Relaxed structures: CoAl

Biaxial strain was applied to CoAl in the (0001) plane. Positive strain is tensile. Indices refer to the conventional cell of the ordered crystal (R-3m). On the cubic axes of the simpler crystal in which Al and Co aren't told apart, (0001) is of the type {111}. The atoms and the rest of the lattice relaxed, so that the only stress is the imposed one.

CoAl (R-3m), -2% biaxial strain in the (0001) plane, spin-polarized, relaxed in PBEsol (VASP):
{"group": "R-3m", "cell": {"a": 2.629, "c": 11.626}, "sites": [["Al", "3a", 0, 0, 0], ["Co", "3b", 0, 0, 0.5]]}

CoAl (R-3m), -1% biaxial strain in the (0001) plane, spin-polarized, relaxed in PBEsol (VASP):
{"group": "R-3m", "cell": {"a": 2.655, "c": 11.564}, "sites": [["Al", "3a", 0, 0, 0], ["Co", "3b", 0, 0, 0.5]]}

CoAl (R-3m), +1% biaxial strain in the (0001) plane, spin-polarized, relaxed in PBEsol (VASP):
{"group": "R-3m", "cell": {"a": 2.709, "c": 11.441}, "sites": [["Al", "3a", 0, 0, 0], ["Co", "3b", 0, 0, 0.5]]}

CoAl (R-3m), +2% biaxial strain in the (0001) plane, spin-polarized, relaxed in PBEsol (VASP):
{"group": "R-3m", "cell": {"a": 2.736, "c": 11.377}, "sites": [["Al", "3a", 0, 0, 0], ["Co", "3b", 0, 0, 0.5]]}

CoAl (R-3m), +2% biaxial strain in the (0001) plane, other dimensions held, spin-polarized, relaxed in PBEsol (VASP):
{"group": "R-3m", "cell": {"a": 2.736, "c": 11.504}, "sites": [["Al", "3a", 0, 0, 0], ["Co", "3b", 0, 0, 0.5]]}
